Hf3MoSi4 (Pm)

Hf3MoSi4 was built from Ti3MoSi4 (Pm; itself made from TiSi by substitution) by replacing Ti by Hf.

PBE: plane-wave DFT (VASP), gave the structure
PET-OMat-S: machine-learned potential, relaxed for itself
SCAN: meta-GGA DFT (VASP), at the PBE geometry

Computing times, on virtual CPUs of a shared server
Method | k-points | One run
PBE (VASP) | 8×10×6 | 4.2 min on 4 CPUs
SCAN (VASP) | 8×10×6 | 12 min on 8 CPUs
PET-OMat-S | n/a | under 1 s on 1 CPU
One run is the wall time to compute the 8-atom cell from scratch, at fixed geometry with those k-points, plus any analysis of its bands, orbitals and charges, which differs between methods.

The density of states is a broadened average over interpolated bands, and can be 20% or more from the value at the Fermi level itself. Bulk Hf3MoSi4 was computed with parallel spins. At its relaxed geometry under PBE, one antiparallel start ends about 20 meV per magnetic atom higher, and no other order was tried.

The crystal is monoclinic (Pm). Its primitive cell in POSCAR format:
Hf3MoSi4
1.0
5.1382 0 -0.054
0 3.8505 0
-0.0705 0 6.6475
Si Hf Mo
4 3 1
Direct
0.8509 0.5 0.5281
0.1394 0 0.4529
0.3693 0 0.9635
0.6405 0.5 0.0582
0.3678 0.5 0.676
0.873 0 0.8237
0.1329 0.5 0.175
0.6262 0 0.3225

At 0 K, PET-OMat-S finds a vibration that is very soft or unstable.

Formation energy (eV/atom): PBE gives −0.634, PET-OMat-S gives −0.652
Spin moment per atom (μB): PBE gives 0.07, SCAN gives 0.10
Volume per atom (Å³): PBE gives 16.44, PET-OMat-S gives 16.34
Bulk modulus (GPa): PET-OMat-S gives 160
Density of states at E_F (states/eV per atom): PBE gives 0.49, SCAN gives 0.37

It has no band gap in PBE, and the states at the Fermi level are mainly Mo d and Hf d.